SrFe2As4 (Fddd)

The starting structure is that of SrNi2P4 (Fddd), with Ni replaced by Fe, and P replaced by As.

Method
VASP relaxed the atoms and the lattice in PBE, with PBE PAW potentials (Fe_pv, As, Sr_sv), a 520 eV cutoff, Gaussian smearing of 0.1 eV and 5×5×5 k-points along the computed cell's own vectors. The spins are collinear and spin–orbit coupling is left out, so no moment has an orbital part. An atom's moment is the part within a sphere round it, so the atoms' moments needn't add up to the cell's.

Computing times, on virtual CPUs of a shared server
Method | k-points | Work | Runs | Total CPU time
PBE (VASP) | 5×5×5 | 1 cell of 14 atoms, relaxed | 6 | 7.5 h
A total includes any relaxation, mostly from another method's geometry, and further runs for band edges, spin states, other properties or references, whose cells and meshes can differ.

The PBE formation energy is against the pure elements, each relaxed by the same method, and has no fitted corrections. In a test on known compounds, such values lay typically 0.05 eV per atom from measured enthalpies, and over 0.18 in one case of ten. It doesn't show whether the crystal is stable against other compounds.

Results
Property | Method and value
Net spin moment of the 14-atom cell | PBE gives 0.00 μB
Formation energy | PBE gives −0.340 eV/atom
Volume | PBE gives 20.71 Å³ per atom

In PBE the state given has no atom with a moment of 0.1 μB or more, and no gap or one of under 0.1 eV. Its spins started with sizes of 3 μB on Fe. The crystal was first relaxed from a start with parallel spins, and two other patterns of signs were then tried at that geometry. Both ended with much the same moments as the first. An order that wasn't tried may lie lower. The relaxation kept the symmetry of the atoms and their starting spins. Any distortions of under 0.02 Å were then averaged out.

Structure
The crystal is orthorhombic, Fddd (No. 70, origin choice 1), with a = 5.711 Å, b = 9.631 Å, c = 21.086 Å. These and the sites are of the conventional cell, and the computed one has 14 atoms.

Element | Site | Position | Spin moment in PBE (μB)
Fe | 16g | 0, 0, 0.3761 | 0.00
As | 32h | 0.0471, 0.3131, 0.0610 | 0.00
Sr | 8a | 0, 0, 0 | 0.00